Relaxed structures: Pt2PbO4

In Pt2PbO4, one Pt atom in 8 (site 3 of 4) was replaced by Cu, Ag or Sn. All runs used one cell of 28 atoms, in which the atoms and the lattice relaxed.

Pt2PbO4 (P-1), relaxed in PBEsol:
{"group": "P-1", "cell": {"a": 5.56, "b": 6.127, "c": 6.651, "alpha": 115.69, "beta": 96.95, "gamma": 108.94}, "sites": [["O", "2i", 0.1258, 0.3432, 0.5038], ["O", "2i", 0.1635, 0.1665, 0.8435], ["O", "2i", 0.3656, 0.6053, 0.2756], ["O", "2i", 0.4802, 0.1387, 0.2762], ["Pb", "2i", 0.1432, 0.7512, 0.8626], ["Pt", "1b", 0, 0, 0.5], ["Pt", "1e", 0.5, 0.5, 0], ["Pt", "1f", 0.5, 0, 0.5], ["Pt", "1h", 0.5, 0.5, 0.5]]}

Cu substituting for Pt (site 3 of 4) in Pt2PbO4 (P-1), 1 in 8, relaxed in PBEsol:
28
Lattice="3.5636 5.7555 0.0182 2.8206 -2.5125 -5.6382 -4.7845 3.3041 -5.6351" pbc="T T T"
O 0.841 5.068 -10.431
O -1.352 3.431 -9.758
Pt -0.596 2.039 -8.497
O 1.18 2.941 -8.507
Pt 1.176 4.912 -8.489
O 1.193 6.882 -8.437
O 0.179 0.698 -7.211
O -1.372 3.364 -7.196
O 4.207 3.358 -7.145
O 1.51 4.727 -6.518
Pb -3.395 2.291 -6.376
Pb 2.161 2.32 -6.395
Pt -0.982 0.396 -5.637
Pb -0.561 4.227 -4.861
Pb 4.995 4.256 -4.879
O 0.09 1.82 -4.737
O -2.607 3.189 -4.11
O 2.972 3.183 -4.059
O 1.421 5.849 -4.044
O 0.407 -0.335 -2.818
Pt 0.424 1.635 -2.766
Pt 3.192 1.621 -2.81
Pt -2.392 1.652 -2.818
Pt 2.196 4.508 -2.758
O 0.42 3.606 -2.748
O 2.951 3.116 -1.497
O 0.758 1.48 -0.824
Cu 1.782 2.878 0.009

Ag substituting for Pt (site 3 of 4) in Pt2PbO4 (P-1), 1 in 8, relaxed in PBEsol:
28
Lattice="3.5966 5.7862 0.0165 2.822 -2.509 -5.7289 -4.7571 3.2781 -5.7036" pbc="T T T"
O 0.997 5.161 -10.51
O -1.402 3.377 -9.805
Pt -0.57 2.03 -8.568
O 1.209 2.956 -8.614
Pt 1.243 4.939 -8.569
O 1.259 6.904 -8.503
O 0.214 0.673 -7.296
O -1.334 3.377 -7.271
O 4.252 3.359 -7.295
O 1.551 4.741 -6.597
Pb -3.359 2.3 -6.479
Pb 2.196 2.345 -6.525
Pt -0.968 0.385 -5.716
Pb -0.534 4.21 -4.891
Pb 5.021 4.256 -4.937
O 0.111 1.814 -4.819
O -2.59 3.196 -4.121
O 2.995 3.178 -4.145
O 1.448 5.883 -4.12
O 0.403 -0.349 -2.913
Pt -2.379 1.639 -2.852
Pt 3.209 1.639 -2.856
Pt 0.419 1.617 -2.847
O 0.453 3.599 -2.802
Pt 2.231 4.525 -2.848
O 3.063 3.178 -1.612
O 0.664 1.394 -0.906
Ag 1.798 2.893 0.008

Sn substituting for Pt (site 3 of 4) in Pt2PbO4 (P-1), 1 in 8, relaxed in PBEsol:
28
Lattice="3.5908 5.8144 -0.0251 2.8526 -2.5022 -5.7502 -4.7521 3.3378 -5.7264" pbc="T T T"
O 1.018 5.11 -10.59
O -1.365 3.401 -9.844
Pt -0.537 2.05 -8.591
O 1.23 2.99 -8.599
Pt -1.549 4.973 -8.602
Pt 1.259 4.961 -8.603
O 1.281 6.94 -8.612
O 4.257 3.408 -7.38
O 0.257 0.709 -7.315
O -1.333 3.42 -7.322
O 1.557 4.79 -6.633
Pb -3.316 2.311 -6.54
Pb 2.182 2.493 -6.53
Sn 4.402 0.624 -5.865
Pt -0.923 0.421 -5.737
O 0.142 1.891 -4.878
Pb -0.557 4.249 -4.906
Pb 5.011 4.328 -4.946
O 3.015 3.196 -4.172
O 1.475 5.944 -4.18
O -2.566 3.224 -4.123
O 0.427 -0.332 -2.918
Pt 0.446 1.65 -2.899
Pt -2.348 1.666 -2.859
Pt 2.235 4.575 -2.908
O 0.461 3.634 -2.84
O 3.03 3.196 -1.63
O 0.731 1.431 -0.907
